Relaxed structures: SnSiO4

In SnSiO4, a fraction x of the Si atoms was replaced by Ge. Every composition used one cell of 12 atoms with 2 of these sites, and the atoms and the lattice relaxed.

SnSiO4 (C2221), relaxed in PBEsol (VASP):
{"group": "C222_1", "cell": {"a": 7.208, "b": 7.237, "c": 7.474}, "sites": [["O", "8c", 0.046, 0.3163, 0.529], ["O", "8c", 0.2037, 0.0196, 0.8159], ["Si", "4a", 0.1752, 0.5, 0.5], ["Sn", "4b", 0, 0.1827, 0.75]]}

SnSiO4 (C2221), relaxed in AM05 (SIESTA):
{"group": "C222_1", "cell": {"a": 6.991, "b": 7.099, "c": 7.441}, "sites": [["O", "8c", 0.0327, 0.3095, 0.5196], ["O", "8c", 0.2123, 0.0072, 0.8109], ["Si", "4a", 0.1658, 0.5, 0.5], ["Sn", "4b", 0, 0.179, 0.75]]}

Sn2SiGeO8 (C2), relaxed in PBEsol (VASP):
{"group": "C2", "cell": {"a": 7.039, "b": 7.028, "c": 7.668, "beta": 90.37}, "sites": [["Ge", "2b", 0, 0.3351, 0.5], ["O", "4c", 0.0068, 0.213, 0.7004], ["O", "4c", 0.0111, 0.7839, 0.8179], ["O", "4c", 0.1907, 0.531, 0.0244], ["O", "4c", 0.2048, 0.4762, 0.4732], ["Si", "2a", 0, 0.6623, 0], ["Sn", "4c", 0.1747, 0.9972, 0.7552]]}
